Relaxed structures: Sr2Cu2ZnO2Se2

In Sr2Cu2ZnO2Se2, every Zn atom was replaced by Mg, Cd or Hg. Each began in the structure of Sr2Cu2ZnO2Se2, and the atoms and the lattice relaxed within its symmetry.

Sr2Cu2ZnO2Se2 (I4/mmm), relaxed in PBEsol (VASP):
{"group": "I4/mmm", "cell": {"a": 4.038, "c": 18.112}, "sites": [["Cu", "4d", 0, 0.5, 0.25], ["O", "4c", 0, 0.5, 0], ["Se", "4e", 0, 0, 0.1698], ["Sr", "4e", 0, 0, 0.411], ["Zn", "2a", 0, 0, 0]]}

Sr2Cu2ZnO2Se2 (I4/mmm), relaxed in GAM (VASP):
{"group": "I4/mmm", "cell": {"a": 4.141, "c": 19.293}, "sites": [["Cu", "4d", 0, 0.5, 0.25], ["O", "4c", 0, 0.5, 0], ["Se", "4e", 0, 0, 0.1684], ["Sr", "4e", 0, 0, 0.4141], ["Zn", "2a", 0, 0, 0]]}

Sr2Cu2ZnO2Se2 (I4/mmm), relaxed in LDA (SIESTA):
{"group": "I4/mmm", "cell": {"a": 3.997, "c": 17.774}, "sites": [["Cu", "4d", 0, 0.5, 0.25], ["O", "4c", 0, 0.5, 0], ["Se", "4e", 0, 0, 0.1679], ["Sr", "4e", 0, 0, 0.4109], ["Zn", "2a", 0, 0, 0]]}

Sr2Cu2MgO2Se2 (I4/mmm), relaxed in PBEsol (VASP):
{"group": "I4/mmm", "cell": {"a": 4.043, "c": 18.014}, "sites": [["Cu", "4d", 0, 0.5, 0.25], ["Mg", "2a", 0, 0, 0], ["O", "4c", 0, 0.5, 0], ["Se", "4e", 0, 0, 0.1695], ["Sr", "4e", 0, 0, 0.4112]]}

Sr2Cu2MgO2Se2 (I4/mmm), relaxed in GAM (VASP):
{"group": "I4/mmm", "cell": {"a": 4.126, "c": 19.142}, "sites": [["Cu", "4d", 0, 0.5, 0.25], ["Mg", "2a", 0, 0, 0], ["O", "4c", 0, 0.5, 0], ["Se", "4e", 0, 0, 0.1673], ["Sr", "4e", 0, 0, 0.4143]]}

Sr2Cu2CdO2Se2 (I4/mmm), unstable to distortion according to a learned potential, relaxed in PBEsol (VASP):
{"group": "I4/mmm", "cell": {"a": 4.261, "c": 17.622}, "sites": [["Cd", "2a", 0, 0, 0], ["Cu", "4d", 0, 0.5, 0.25], ["O", "4c", 0, 0.5, 0], ["Se", "4e", 0, 0, 0.1742], ["Sr", "4e", 0, 0, 0.4091]]}

Sr2Cu2CdO2Se2 (I4/mmm), unstable to distortion according to a learned potential, relaxed in GAM (VASP):
{"group": "I4/mmm", "cell": {"a": 4.376, "c": 18.739}, "sites": [["Cd", "2a", 0, 0, 0], ["Cu", "4d", 0, 0.5, 0.25], ["O", "4c", 0, 0.5, 0], ["Se", "4e", 0, 0, 0.1725], ["Sr", "4e", 0, 0, 0.4123]]}

Sr2Cu2CdO2Se2 (I4/mmm), unstable to distortion according to a learned potential, relaxed in r2SCAN (VASP):
{"group": "I4/mmm", "cell": {"a": 4.288, "c": 17.908}, "sites": [["Cd", "2a", 0, 0, 0], ["Cu", "4d", 0, 0.5, 0.25], ["O", "4c", 0, 0.5, 0], ["Se", "4e", 0, 0, 0.1742], ["Sr", "4e", 0, 0, 0.41]]}

Sr2Cu2HgO2Se2 (I4/mmm), unstable to distortion according to a learned potential, relaxed in PBEsol (VASP):
{"group": "I4/mmm", "cell": {"a": 4.321, "c": 17.696}, "sites": [["Cu", "4d", 0, 0.5, 0.25], ["Hg", "2a", 0, 0, 0], ["O", "4c", 0, 0.5, 0], ["Se", "4e", 0, 0, 0.1766], ["Sr", "4e", 0, 0, 0.4079]]}

Sr2Cu2HgO2Se2 (I4/mmm), unstable to distortion according to a learned potential, relaxed in GAM (VASP):
{"group": "I4/mmm", "cell": {"a": 4.449, "c": 18.77}, "sites": [["Cu", "4d", 0, 0.5, 0.25], ["Hg", "2a", 0, 0, 0], ["O", "4c", 0, 0.5, 0], ["Se", "4e", 0, 0, 0.1752], ["Sr", "4e", 0, 0, 0.4115]]}

Sr2Cu2HgO2Se2 (I4/mmm), unstable to distortion according to a learned potential, relaxed in r2SCAN (VASP):
{"group": "I4/mmm", "cell": {"a": 4.347, "c": 18.005}, "sites": [["Cu", "4d", 0, 0.5, 0.25], ["Hg", "2a", 0, 0, 0], ["O", "4c", 0, 0.5, 0], ["Se", "4e", 0, 0, 0.1767], ["Sr", "4e", 0, 0, 0.4091]]}

Sr2Cu2HgO2Se2 (I4/mmm), unstable to distortion according to a learned potential, relaxed in LDA (SIESTA):
{"group": "I4/mmm", "cell": {"a": 4.274, "c": 17.245}, "sites": [["Cu", "4d", 0, 0.5, 0.25], ["Hg", "2a", 0, 0, 0], ["O", "4c", 0, 0.5, 0], ["Se", "4e", 0, 0, 0.1748], ["Sr", "4e", 0, 0, 0.4077]]}

Sr2Cu2CdO2Se2 (I4/mmm), held on the lattice of Sr2Cu2ZnO2Se2, relaxed in PBEsol (VASP):
{"group": "I4/mmm", "cell": {"a": 4.038, "c": 18.108}, "sites": [["Cd", "2a", 0, 0, 0], ["Cu", "4d", 0, 0.5, 0.25], ["O", "4c", 0, 0.5, 0], ["Se", "4e", 0, 0, 0.171], ["Sr", "4e", 0, 0, 0.4094]]}

Sr2Cu2CdO2Se2 (I4/mmm), held on the lattice of Sr2Cu2ZnO2Se2, relaxed in GAM (VASP):
{"group": "I4/mmm", "cell": {"a": 4.142, "c": 19.292}, "sites": [["Cd", "2a", 0, 0, 0], ["Cu", "4d", 0, 0.5, 0.25], ["O", "4c", 0, 0.5, 0], ["Se", "4e", 0, 0, 0.1697], ["Sr", "4e", 0, 0, 0.4128]]}
